Monoclinic Mo4Se2STe5 from first principles

Mo4Se2STe5 was derived from Mo4S3Te5 (Cm; itself made from MoTe2 by substitution) by replacing 66.7% of the S by Se in an ordered pattern.

How was it computed?
The geometry is from r2SCAN+rVV10 (VASP, 450 eV cutoff) under symmetry constraints. Single-point runs followed with the hybrid HSE06@PBE (GPAW) and GLLB-SC (GPAW). Values from rev-vdW-DF2 (Quantum ESPRESSO) follow a separate relaxation.

Computing times, on virtual CPUs of a shared Intel Xeon server
Method | k-points | One run
r2SCAN+rVV10 (VASP) | 7×4×2 | not given
rev-vdW-DF2 (Quantum ESPRESSO) | 7×4×2 | not given
GLLB-SC (GPAW) | 7×4×2 | 12 min on 2 CPUs
HSE06@PBE (GPAW) | 4×2×1 | 8.4 min on 2 CPUs
One run is the wall time to compute the 12-atom cell from scratch, at fixed geometry with those k-points, plus any analysis of its bands, orbitals and charges, which differs between methods.

Spin-orbit coupling is left out of the properties listed below, though the crystal holds Te. The formation energy's elemental references include the S8 molecule.

Where are the atoms?
The crystal is monoclinic (Cm). Its primitive cell in fractional coordinates:
a, b, c = 3.436, 5.95, 14.255 Å; α, β, γ = 102.63°, 96.92°, 90°
S 0.565 0.224 0.1301
Se 0.9385 0.2799 0.877
Se 0.0593 0.7159 0.1187
Mo 0.8801 0.547 0.7603
Mo 0.1175 0.4395 0.235
Mo 0.3801 0.0584 0.7601
Mo 0.6171 0.9496 0.2343
Te 0.6856 0.3497 0.3712
Te 0.4464 0.7902 0.8928
Te 0.3144 0.6515 0.6288
Te 0.1836 0.847 0.3672
Te 0.8123 0.1474 0.6245

What does the calculation predict?
Property | r2SCAN+rVV10 | HSE06@PBE | rev-vdW-DF2 | GLLB-SC
Band gap (eV) | 0.52 | 0.92 | 0.37 | 0.70
Formation energy (eV/atom) | −0.473 | n/a | −0.403 | n/a
Volume per atom (Å³) | 23.52 | n/a | 23.38 | n/a
Harmonic-mean electron mass (m_e) | 0.882 | n/a | n/a | 0.853
Harmonic-mean hole mass (m_e) | 1.38 | n/a | n/a | 1.56

In r2SCAN+rVV10 the gap is indirect; the conduction edge is mainly Mo d.